Relaxed structures: Sb4SeTe5

In Sb4SeTe5, one Sb atom in 12 (next to 2 Se and 4 Te) was replaced by Ge or Bi. All runs used one cell of 30 atoms, in which the atoms and the lattice relaxed.

Sb4SeTe5 (P-1), relaxed in r2SCAN (VASP):
{"group": "P-1", "cell": {"a": 4.262, "b": 7.368, "c": 10.889, "alpha": 96.5, "beta": 101.08, "gamma": 90.11}, "sites": [["Sb", "2i", 0.0895, 0.7031, 0.1831], ["Sb", "2i", 0.4158, 0.8129, 0.8263], ["Se", "1a", 0, 0, 0], ["Te", "1e", 0.5, 0.5, 0], ["Te", "2i", 0.1636, 0.3862, 0.3332], ["Te", "2i", 0.3292, 0.1083, 0.6532]]}

Sb4SeTe5 (P-1), relaxed in PBEsol (VASP):
{"group": "P-1", "cell": {"a": 4.229, "b": 7.315, "c": 10.235, "alpha": 96.89, "beta": 101.7, "gamma": 90.13}, "sites": [["Sb", "2i", 0.0946, 0.706, 0.1916], ["Sb", "2i", 0.4105, 0.8119, 0.8173], ["Se", "1a", 0, 0, 0], ["Te", "1e", 0.5, 0.5, 0], ["Te", "2i", 0.1732, 0.3905, 0.353], ["Te", "2i", 0.3188, 0.1046, 0.6316]]}

Ge substituting for Sb (next to 2 Se and 4 Te) in Sb4SeTe5 (P-1), 1 in 12, relaxed in r2SCAN (VASP):
30
Lattice="0.8696 4.2016 -7.2553 -10.6296 -2.1622 -0.0304 -0.8046 8.4631 7.2977" pbc="T T T"
Sb -1.342 4.221 -5.111
Te -6.538 2.069 -4.485
Te -10.157 4.163 -3.692
Te -3.216 4.243 -2.804
Te -3.214 8.463 -2.797
Sb -8.425 2.036 -2.151
Sb -8.358 6.248 -2.186
Sb -1.69 2.119 -1.354
Sb -1.561 6.324 -1.367
Sb -1.618 10.574 -1.316
Te -6.784 4.133 -0.788
Te -6.754 8.359 -0.772
Te -6.865 -0.074 -0.719
Se -10.6 2.091 -0.036
Se 0.028 8.432 0.02
Se 0.03 12.644 0.041
Te -3.819 2.135 0.775
Te -3.788 6.366 0.774
Te -3.77 10.589 0.796
Ge -8.805 -0.071 1.393
Sb -8.896 4.13 1.356
Sb -8.848 8.425 1.393
Sb -2.244 4.254 2.187
Sb -2.217 8.448 2.162
Te -7.378 1.977 2.766
Te -7.342 6.266 2.836
Te -0.398 6.342 3.648
Te -0.372 10.56 3.669
Te -4.06 8.498 4.492
Sb -9.208 6.301 5.151

Ge substituting for Sb (next to 2 Se and 4 Te) in Sb4SeTe5 (P-1), 1 in 12, relaxed in PBEsol (VASP):
30
Lattice="0.8423 4.1485 -7.1804 -10.1168 -2.1201 -0.0001 -0.8032 8.3812 7.234" pbc="T T T"
Sb -1.336 4.168 -5.06
Te -6.072 2.088 -4.418
Te -9.655 4.128 -3.623
Te -3.224 4.194 -2.777
Te -3.209 8.363 -2.757
Sb -7.927 2.032 -2.102
Sb -7.903 6.205 -2.116
Sb -1.673 2.089 -1.328
Sb -1.585 6.258 -1.336
Sb -1.643 10.452 -1.293
Te -6.378 -0.048 -0.664
Te -6.286 4.117 -0.746
Te -6.269 8.295 -0.724
Se -0.002 0.017 0.011
Se -10.1 2.041 0.03
Se 0.012 8.349 0.034
Te -3.807 2.11 0.774
Te -3.778 6.282 0.768
Te -3.789 10.473 0.803
Ge -8.405 -0.038 1.373
Sb -8.397 4.113 1.379
Sb -8.374 8.355 1.404
Sb -2.162 4.195 2.145
Sb -2.187 8.363 2.15
Te -6.898 1.965 2.769
Te -6.844 6.222 2.842
Te -0.398 6.285 3.621
Te -0.383 10.451 3.642
Te -4.065 8.401 4.447
Sb -8.732 6.264 5.146

Bi substituting for Sb (next to 2 Se and 4 Te) in Sb4SeTe5 (P-1), 1 in 12, relaxed in r2SCAN (VASP):
30
Lattice="0.8571 4.2644 -7.3324 -10.6985 -2.1216 -0.0136 -0.8745 8.5494 7.3423" pbc="T T T"
Sb -1.356 4.269 -5.148
Te -6.582 2.085 -4.486
Te 0.427 2.134 -3.66
Te 0.413 6.403 -3.638
Te -3.245 4.269 -2.837
Te -3.256 8.542 -2.828
Sb -8.427 2.136 -2.209
Sb -8.484 6.434 -2.179
Sb -1.704 2.128 -1.371
Sb -1.765 6.417 -1.366
Sb -1.741 10.653 -1.381
Te -6.851 0.004 -0.87
Te -6.896 4.288 -0.8
Te -6.923 8.567 -0.78
Se -0.007 0.007 -0.006
Se -0.063 4.26 0.016
Se -0.022 8.549 0.013
Te -3.795 2.134 0.797
Te -3.808 6.402 0.809
Te -3.808 10.678 0.809
Bi -9.021 0.028 1.349
Sb -9.013 4.301 1.374
Sb -9.038 8.551 1.366
Sb -2.184 4.26 2.166
Sb -2.207 8.543 2.187
Te -7.494 6.42 2.808
Te -7.453 2.232 2.868
Te -11.136 4.285 3.66
Te -4.101 8.532 4.494
Sb -9.354 6.432 5.14

Bi substituting for Sb (next to 2 Se and 4 Te) in Sb4SeTe5 (P-1), 1 in 12, relaxed in PBEsol (VASP):
30
Lattice="0.8508 4.2297 -7.2776 -10.0285 -2.1007 0.0578 -0.8718 8.4807 7.2875" pbc="T T T"
Sb -1.323 4.235 -5.12
Te -5.948 2.077 -4.373
Te 0.423 2.118 -3.635
Te 0.402 6.353 -3.607
Te -3.221 4.227 -2.821
Te -3.231 8.477 -2.818
Sb -7.842 2.128 -2.101
Sb -7.863 6.38 -2.081
Sb -1.678 2.114 -1.357
Sb -1.72 6.361 -1.35
Sb -1.697 10.578 -1.359
Te -6.207 0.015 -0.787
Te -6.254 4.259 -0.722
Te -6.27 8.502 -0.707
Se -0.038 4.253 -0.007
Se -0.018 8.467 0.009
Te -3.787 2.112 0.787
Te -3.799 6.352 0.804
Te -3.792 10.588 0.797
Bi -8.35 0.028 1.411
Sb -8.371 4.266 1.421
Sb -8.385 8.486 1.426
Sb -2.178 4.234 2.155
Sb -2.172 8.473 2.157
Te -6.805 2.208 2.921
Te -6.846 6.378 2.874
Te -10.466 4.253 3.702
Te -4.061 8.463 4.46
Sb -8.726 6.377 5.182
Se -0.887 8.471 7.276
